Relaxed structures: Sr2In3GaO8

In Sr2In3GaO8, every Ga atom was replaced by Sc or Lu. Each began in the structure of Sr2In3GaO8, and the atoms and the lattice relaxed within its symmetry.

Sr2In3GaO8 (R-3m), relaxed in r2SCAN+rVV10:
{"group": "R-3m", "cell": {"a": 6.657, "c": 15.669}, "sites": [["Ga", "3a", 0, 0, 0], ["In", "9d", 0, 0.5, 0.5], ["O", "6c", 0, 0, 0.2326], ["O", "18h", 0.0589, 0.5294, 0.7498], ["Sr", "6c", 0, 0, 0.3781]]}

Sr2ScIn3O8 (R-3m), relaxed in PBEsol:
{"group": "R-3m", "cell": {"a": 6.68, "c": 16.11}, "sites": [["In", "9d", 0, 0.5, 0.5], ["O", "6c", 0, 0, 0.2324], ["O", "18h", 0.0512, 0.5256, 0.7532], ["Sc", "3a", 0, 0, 0], ["Sr", "6c", 0, 0, 0.3767]]}

Sr2ScIn3O8 (R-3m), relaxed in r2SCAN:
{"group": "R-3m", "cell": {"a": 6.693, "c": 16.172}, "sites": [["In", "9d", 0, 0.5, 0.5], ["O", "6c", 0, 0, 0.2319], ["O", "18h", 0.0521, 0.526, 0.7538], ["Sc", "3a", 0, 0, 0], ["Sr", "6c", 0, 0, 0.3765]]}

Sr2ScIn3O8 (R-3m), relaxed in r2SCAN+rVV10:
{"group": "R-3m", "cell": {"a": 6.675, "c": 16.119}, "sites": [["In", "9d", 0, 0.5, 0.5], ["O", "6c", 0, 0, 0.232], ["O", "18h", 0.0519, 0.5259, 0.7538], ["Sc", "3a", 0, 0, 0], ["Sr", "6c", 0, 0, 0.3766]]}

Sr2LuIn3O8 (R-3m), relaxed in PBEsol:
{"group": "R-3m", "cell": {"a": 6.709, "c": 16.437}, "sites": [["In", "9e", 0, 0.5, 0], ["Lu", "3b", 0, 0, 0.5], ["O", "6c", 0, 0, 0.2675], ["O", "18h", 0.0452, 0.5226, 0.2565], ["Sr", "6c", 0, 0, 0.1236]]}

Sr2LuIn3O8 (R-3m), relaxed in r2SCAN:
{"group": "R-3m", "cell": {"a": 6.721, "c": 16.503}, "sites": [["In", "9e", 0, 0.5, 0], ["Lu", "3b", 0, 0, 0.5], ["O", "6c", 0, 0, 0.268], ["O", "18h", 0.0463, 0.5231, 0.257], ["Sr", "6c", 0, 0, 0.1238]]}

Sr2LuIn3O8 (R-3m), relaxed in r2SCAN+rVV10:
{"group": "R-3m", "cell": {"a": 6.7, "c": 16.454}, "sites": [["In", "9e", 0, 0.5, 0], ["Lu", "3b", 0, 0, 0.5], ["O", "6c", 0, 0, 0.268], ["O", "18h", 0.046, 0.523, 0.257], ["Sr", "6c", 0, 0, 0.1239]]}

Sr2ScIn3O8 (R-3m), held on the lattice of Sr2In3GaO8, relaxed in HSE06:
{"group": "R-3m", "cell": {"a": 6.654, "c": 15.75}, "sites": [["In", "9d", 0, 0.5, 0.5], ["O", "6c", 0, 0, 0.2329], ["O", "18h", 0.0513, 0.5256, 0.7538], ["Sc", "3a", 0, 0, 0], ["Sr", "6c", 0, 0, 0.3785]]}

Sr2ScIn3O8 (R-3m), held on the lattice of Sr2In3GaO8, relaxed in PBEsol:
{"group": "R-3m", "cell": {"a": 6.66, "c": 15.731}, "sites": [["In", "9d", 0, 0.5, 0.5], ["O", "6c", 0, 0, 0.2334], ["O", "18h", 0.0507, 0.5254, 0.7533], ["Sc", "3a", 0, 0, 0], ["Sr", "6c", 0, 0, 0.3789]]}

Sr2ScIn3O8 (R-3m), held on the lattice of Sr2In3GaO8, relaxed in r2SCAN:
{"group": "R-3m", "cell": {"a": 6.672, "c": 15.738}, "sites": [["In", "9d", 0, 0.5, 0.5], ["O", "6c", 0, 0, 0.2331], ["O", "18h", 0.0515, 0.5258, 0.7538], ["Sc", "3a", 0, 0, 0], ["Sr", "6c", 0, 0, 0.3791]]}

Sr2ScIn3O8 (R-3m), held on the lattice of Sr2In3GaO8, relaxed in r2SCAN+rVV10:
{"group": "R-3m", "cell": {"a": 6.657, "c": 15.668}, "sites": [["In", "9d", 0, 0.5, 0.5], ["O", "6c", 0, 0, 0.2333], ["O", "18h", 0.0513, 0.5257, 0.7538], ["Sc", "3a", 0, 0, 0], ["Sr", "6c", 0, 0, 0.3794]]}
